Relaxed structures: Ba2SnBi2

Films of Ba2SnBi2 with (100) faces were cut to different thicknesses. Each has the bulk's composition, and bare surfaces. Indices refer to the conventional cell of the ordered crystal (Cmc21). The in-plane lattice was held at the bulk's, and all atoms relaxed.

Ba2SnBi2 (Cmc21), relaxed in r2SCAN+rVV10:
{"group": "Cmc2_1", "cell": {"a": 4.707, "b": 22.515, "c": 7.48}, "sites": [["Ba", "4a", 0, 0.0335, 0.5007], ["Ba", "4a", 0, 0.1953, 0.8301], ["Bi", "4a", 0, 0.1855, 0.311], ["Bi", "4a", 0, 0.4203, 0.3278], ["Sn", "4a", 0, 0.3929, 0.7109]]}

The (100) surface of Ba2SnBi2 (Cmc21), 4.7 Å film, relaxed in HSE06:
20
Lattice="7.5548 0 0 0 22.6731 0 0 0 15.3476" pbc="T T F"
Sn 2.155 1.758 5.448
Sn 5.932 20.915 5.448
Bi 5.113 1.139 5.906
Bi 1.336 21.534 5.906
Ba 3.495 10.898 6.928
Ba 7.272 11.775 6.928
Ba 5.058 4.307 7.199
Bi 5.476 8.051 7.229
Bi 1.698 14.622 7.229
Ba 1.28 18.366 7.199
Bi 1.698 3.291 8.115
Ba 1.28 7.033 8.146
Ba 5.057 15.64 8.146
Bi 5.475 19.382 8.115
Ba 7.274 0.445 8.421
Ba 3.497 22.228 8.421
Bi 1.336 10.198 9.446
Bi 5.114 12.475 9.446
Sn 5.932 9.578 9.9
Sn 2.154 13.095 9.9

The (100) surface of Ba2SnBi2 (Cmc21), 4.7 Å film, relaxed in PBEsol:
20
Lattice="7.4163 0 0 0 22.1556 0 0 0 15.3476" pbc="T T F"
Sn 2.087 1.795 5.432
Sn 5.796 20.36 5.432
Bi 5.057 1.117 5.809
Bi 1.348 21.039 5.809
Ba 3.406 10.735 6.98
Ba 7.114 11.42 6.98
Ba 4.988 4.201 7.185
Bi 5.369 7.879 7.211
Bi 1.661 14.277 7.211
Ba 1.28 17.955 7.185
Bi 1.662 3.2 8.136
Bi 5.37 18.956 8.136
Ba 1.28 6.878 8.162
Ba 4.988 15.278 8.162
Ba 7.116 0.343 8.368
Ba 3.408 21.812 8.368
Bi 1.347 9.961 9.539
Bi 5.055 12.194 9.539
Sn 5.794 9.282 9.916
Sn 2.086 12.874 9.916

The (100) surface of Ba2SnBi2 (Cmc21), 4.7 Å film, relaxed in r2SCAN:
20
Lattice="7.5679 0 0 0 22.6775 0 0 0 15.3476" pbc="T T F"
Sn 2.168 1.776 5.44
Sn 5.951 20.902 5.44
Bi 5.135 1.133 5.875
Bi 1.351 21.545 5.875
Ba 3.505 10.904 6.941
Ba 7.289 11.774 6.941
Ba 5.041 4.322 7.128
Ba 1.257 18.355 7.128
Bi 5.485 8.039 7.227
Bi 1.701 14.638 7.227
Bi 1.7 3.302 8.118
Bi 5.484 19.375 8.118
Ba 1.257 7.019 8.218
Ba 5.041 15.659 8.218
Ba 7.29 0.438 8.407
Ba 3.506 22.24 8.407
Bi 1.352 10.206 9.475
Bi 5.136 12.471 9.475
Sn 5.952 9.562 9.908
Sn 2.168 13.115 9.908

The (100) surface of Ba2SnBi2 (Cmc21), 7.0 Å film, relaxed in HSE06:
30
Lattice="7.5548 0 0 0 22.6731 0 0 0 17.694" pbc="T T F"
Sn 2.078 1.746 6.012
Sn 5.855 20.927 6.012
Bi 5.032 1.187 6.152
Bi 1.255 21.486 6.152
Bi 5.374 6.532 6.32
Bi 1.597 16.141 6.32
Ba 4.283 9.838 6.613
Ba 0.506 12.835 6.613
Ba 1.338 6.124 6.895
Ba 5.115 16.549 6.895
Bi 1.051 9.614 8.376
Bi 4.828 13.059 8.376
Ba 5.059 3.9 8.77
Sn 6.009 7.986 8.792
Sn 2.232 14.687 8.792
Ba 1.281 18.773 8.77
Ba 7.17 0.344 8.869
Bi 1.53 3.178 8.851
Bi 5.307 19.495 8.851
Ba 3.393 22.329 8.869
Ba 3.785 9.668 10.623
Ba 0.008 13.005 10.623
Bi 5.426 6.615 11.335
Bi 1.648 16.058 11.335
Bi 5.07 1.263 11.691
Ba 1.009 4.937 11.655
Ba 4.787 17.736 11.655
Bi 1.293 21.411 11.691
Sn 2.118 1.613 11.75
Sn 5.895 21.06 11.75

The (100) surface of Ba2SnBi2 (Cmc21), 7.0 Å film, relaxed in PBEsol:
30
Lattice="7.4163 0 0 0 22.1556 0 0 0 17.694" pbc="T T F"
Sn 2.016 1.777 5.949
Sn 5.724 20.379 5.949
Bi 4.96 1.179 6.062
Bi 1.252 20.976 6.062
Bi 5.252 6.494 6.34
Bi 1.544 15.661 6.34
Ba 1.34 6.075 6.854
Ba 4.091 9.733 6.862
Ba 0.383 12.422 6.862
Ba 5.048 16.08 6.854
Bi 1.453 3.167 8.729
Ba 4.981 3.793 8.707
Ba 1.272 18.363 8.707
Bi 5.161 18.988 8.729
Ba 7.036 0.318 8.767
Bi 1.089 9.312 8.754
Bi 4.797 12.844 8.754
Ba 3.328 21.838 8.767
Sn 5.833 7.77 8.898
Sn 2.125 14.385 8.898
Ba 3.865 9.522 10.872
Ba 0.157 12.634 10.872
Ba 1.197 5.13 11.427
Bi 5.197 6.309 11.368
Bi 1.489 15.847 11.368
Ba 4.905 17.025 11.427
Bi 4.965 1.213 11.558
Sn 2.025 1.704 11.557
Sn 5.734 20.451 11.557
Bi 1.257 20.942 11.558

The (100) surface of Ba2SnBi2 (Cmc21), 7.0 Å film, relaxed in r2SCAN:
30
Lattice="7.5679 0 0 0 22.6775 0 0 0 17.694" pbc="T T F"
Sn 2.09 1.765 6.024
Sn 5.874 20.912 6.024
Bi 5.047 1.187 6.152
Bi 1.263 21.49 6.152
Bi 5.367 6.514 6.315
Bi 1.583 16.163 6.315
Ba 4.296 9.842 6.608
Ba 0.512 12.836 6.608
Ba 1.339 6.111 6.855
Ba 5.123 16.567 6.855
Bi 1.062 9.605 8.369
Bi 4.846 13.073 8.369
Ba 5.061 3.898 8.775
Sn 6.008 7.978 8.791
Sn 2.224 14.7 8.791
Ba 1.277 18.78 8.775
Ba 7.191 0.351 8.874
Bi 1.521 3.2 8.85
Bi 5.305 19.478 8.85
Ba 3.407 22.326 8.874
Ba 3.797 9.692 10.621
Ba 0.013 12.986 10.621
Bi 5.416 6.606 11.343
Bi 1.632 16.072 11.343
Bi 5.089 1.271 11.695
Ba 1.015 4.955 11.669
Ba 4.799 17.722 11.669
Bi 1.305 21.406 11.695
Sn 2.131 1.617 11.762
Sn 5.915 21.06 11.762

The (100) surface of Ba2SnBi2 (Cmc21), 9.4 Å film, relaxed in HSE06:
40
Lattice="7.5548 0 0 0 22.6731 0 0 0 20.0404" pbc="T T F"
Ba 4.068 9.878 6.017
Ba 0.29 12.795 6.017
Bi 5.203 6.54 6.169
Bi 1.426 16.133 6.169
Ba 1.237 6.202 6.438
Ba 5.014 16.471 6.438
Sn 2.247 1.638 6.703
Sn 6.025 21.035 6.703
Bi 5.15 1.168 7.25
Bi 1.372 21.505 7.25
Bi 1.099 9.481 7.687
Bi 4.876 13.192 7.687
Sn 5.884 8.442 8.331
Sn 2.107 14.231 8.331
Bi 1.462 3.795 8.976
Ba 5.059 4.306 8.976
Ba 1.282 18.367 8.976
Bi 5.239 18.878 8.976
Ba 7.402 0.657 9.892
Ba 3.625 22.016 9.892
Ba 3.625 10.679 10.148
Ba 7.402 11.994 10.148
Ba 1.282 7.03 11.064
Bi 5.239 7.542 11.064
Bi 1.462 15.131 11.064
Ba 5.059 15.643 11.064
Sn 2.107 2.895 11.709
Sn 5.884 19.778 11.709
Bi 4.876 1.855 12.353
Bi 1.099 20.818 12.353
Bi 1.372 10.169 12.79
Bi 5.15 12.504 12.79
Sn 6.025 9.699 13.337
Sn 2.247 12.974 13.337
Ba 5.014 5.135 13.602
Ba 1.237 17.539 13.602
Bi 1.426 4.796 13.871
Bi 5.203 17.877 13.871
Ba 0.29 1.459 14.023
Ba 4.068 21.214 14.023

The (100) surface of Ba2SnBi2 (Cmc21), 9.4 Å film, relaxed in PBEsol:
40
Lattice="7.4163 0 0 0 22.1556 0 0 0 20.0404" pbc="T T F"
Ba 4.023 9.659 5.989
Ba 0.315 12.496 5.989
Bi 5.079 6.324 6.208
Bi 1.371 15.832 6.208
Ba 1.227 5.987 6.415
Ba 4.935 16.169 6.415
Sn 2.185 1.666 6.754
Sn 5.893 20.489 6.754
Bi 5.095 1.168 7.276
Bi 1.387 20.988 7.276
Bi 1.134 9.237 7.686
Bi 4.842 12.918 7.686
Sn 5.775 8.253 8.326
Sn 2.067 13.903 8.326
Bi 1.368 3.715 9
Bi 5.077 18.441 9
Ba 4.944 4.197 9.057
Ba 1.236 17.959 9.057
Ba 7.269 0.581 9.93
Ba 3.56 21.574 9.93
Ba 3.56 10.497 10.111
Ba 7.269 11.659 10.111
Ba 1.236 6.882 10.984
Bi 5.076 7.363 11.04
Bi 1.368 14.792 11.04
Ba 4.944 15.274 10.984
Sn 2.067 2.825 11.714
Sn 5.776 19.331 11.714
Bi 4.842 1.84 12.355
Bi 1.134 20.315 12.355
Bi 1.387 9.91 12.765
Bi 5.095 12.245 12.765
Sn 5.893 9.411 13.286
Sn 2.185 12.744 13.286
Ba 4.935 5.091 13.625
Ba 1.227 17.065 13.625
Bi 1.371 4.754 13.832
Bi 5.079 17.402 13.832
Ba 0.315 1.419 14.052
Ba 4.023 20.737 14.052

The (100) surface of Ba2SnBi2 (Cmc21), 9.4 Å film, relaxed in r2SCAN:
40
Lattice="7.5679 0 0 0 22.6775 0 0 0 20.0404" pbc="T T F"
Ba 4.081 9.874 5.99
Ba 0.297 12.803 5.99
Bi 5.205 6.515 6.161
Bi 1.421 16.162 6.161
Ba 1.243 6.166 6.411
Ba 5.027 16.511 6.411
Sn 2.249 1.662 6.717
Sn 6.033 21.016 6.717
Bi 5.16 1.162 7.251
Bi 1.376 21.516 7.251
Bi 1.114 9.468 7.668
Bi 4.898 13.209 7.668
Sn 5.898 8.442 8.31
Sn 2.114 14.236 8.31
Bi 1.451 3.808 8.994
Ba 5.061 4.297 8.986
Ba 1.277 18.38 8.986
Bi 5.235 18.87 8.994
Ba 7.416 0.654 9.908
Ba 3.632 22.024 9.908
Ba 3.632 10.685 10.132
Ba 7.416 11.992 10.132
Bi 5.235 7.531 11.047
Bi 1.451 15.146 11.047
Ba 1.277 7.041 11.054
Ba 5.061 15.636 11.054
Sn 2.114 2.897 11.73
Sn 5.898 19.78 11.73
Bi 4.898 1.87 12.372
Bi 1.114 20.807 12.372
Bi 1.376 10.177 12.79
Bi 5.16 12.5 12.79
Sn 6.033 9.677 13.323
Sn 2.249 13.001 13.323
Ba 5.027 5.172 13.63
Ba 1.243 17.505 13.63
Bi 1.421 4.824 13.879
Bi 5.205 17.854 13.879
Ba 0.297 1.464 14.05
Ba 4.081 21.213 14.05

The (100) surface of Ba2SnBi2 (Cmc21), 9.4 Å film, relaxed in r2SCAN+rVV10:
40
Lattice="7.4775 0 0 0 22.5328 0 0 0 20.0404" pbc="T T F"
Ba 4.059 9.813 5.975
Ba 0.321 12.72 5.975
Bi 5.128 6.44 6.189
Bi 1.39 16.093 6.189
Ba 1.252 6.083 6.399
Ba 4.991 16.449 6.399
Sn 2.2 1.672 6.735
Sn 5.939 20.861 6.735
Bi 5.108 1.163 7.258
Bi 1.369 21.37 7.258
Bi 1.117 9.388 7.666
Bi 4.856 13.144 7.666
Sn 5.82 8.381 8.315
Sn 2.082 14.152 8.315
Bi 1.404 3.778 9.007
Ba 5.005 4.256 9.033
Ba 1.266 18.277 9.033
Bi 5.143 18.755 9.007
Ba 7.319 0.617 9.931
Ba 3.58 21.916 9.931
Ba 3.58 10.649 10.109
Ba 7.319 11.883 10.109
Ba 1.266 7.01 11.007
Bi 5.143 7.488 11.033
Bi 1.404 15.044 11.033
Ba 5.005 15.523 11.007
Sn 2.082 2.885 11.726
Sn 5.82 19.647 11.726
Bi 4.856 1.878 12.374
Bi 1.117 20.655 12.374
Bi 1.369 10.104 12.782
Bi 5.108 12.429 12.782
Sn 5.939 9.595 13.306
Sn 2.2 12.938 13.306
Ba 4.991 5.183 13.641
Ba 1.252 17.35 13.641
Bi 1.39 4.826 13.851
Bi 5.128 17.707 13.851
Ba 0.321 1.453 14.065
Ba 4.059 21.079 14.065
